Crystal record: Rb3TlGa4Se4Te4 (C222)

Rb3TlGa4Se4Te4 was derived from TlGaSeTe (Fmmm; itself made from InGaSe2 by substitution) by replacing 75% of the Tl by Rb in an ordered pattern.

We optimised the atoms and lattice with plane-wave PBEsol in VASP, keeping the symmetry. We then ran the hybrid HSE06@PBE (GPAW) and rSCAN (VASP) on the result. For comparison we relaxed it with the machine-learned potential MACE-MPA-0.

Computing times, on virtual CPUs of a shared server
Method | k-points | One run
PBEsol (VASP) | 4×3×3 | not given
rSCAN (VASP) | 4×3×3 | not given
HSE06@PBE (GPAW) | 2×2×2 | 2.5 min on 4 CPUs
MACE-MPA-0 | n/a | under 1 s on 1 CPU
One run is the wall time to compute the 16-atom cell from scratch, at fixed geometry with those k-points, plus any analysis of its bands, orbitals and charges, which differs between methods.

The HSE06@PBE k-mesh misses a band edge, which was reached by a step of 0.48 eV along the PBEsol bands. Spin-orbit coupling is left out of the properties listed below, though the crystal holds Te and Tl. In PBEsol, the conduction edge lies off the points of symmetry and was only roughly located, which at times puts the electron mass 10% or more off. In PBEsol, the valence edge lies off the points of symmetry and was only roughly located, which at times puts the hole mass 10% or more off.

Band gap (eV): PBEsol gives 1.24, HSE06@PBE gives 1.97, rSCAN gives 1.59
Formation energy (eV/atom): PBEsol gives −0.688, MACE-MPA-0 gives −0.735
Volume per atom (Å³): PBEsol gives 29.60, MACE-MPA-0 gives 32.89
Harmonic-mean electron mass (m_e): PBEsol gives 0.286
Harmonic-mean hole mass (m_e): PBEsol gives 0.67

In PBEsol the gap is indirect; the valence edge is mainly Te p and Se p.

At 0 K, MACE-MPA-0 finds it unstable, with imaginary vibration at the zone centre (down to 27i cm⁻¹).

Orthorhombic, C222 (No. 21), with a = 11.565 Å, b = 12.095 Å, c = 6.771 Å
Ga 4k (1/4, 1/4, 0.010), 4k (1/4, 1/4, 0.484)
Se 8l (0.2514, 0.0972, 0.248)
Te 8l (0.0798, 0.2544, 0.745)
Rb 2b (0, 1/2, 0), 2d (0, 0, 1/2), 2a (0, 0, 0)
Tl 2c (0, 1/2, 1/2)

Ga has 2 Se at 2.44 to 2.46 and 2 Te at 2.64 to 2.66 Å.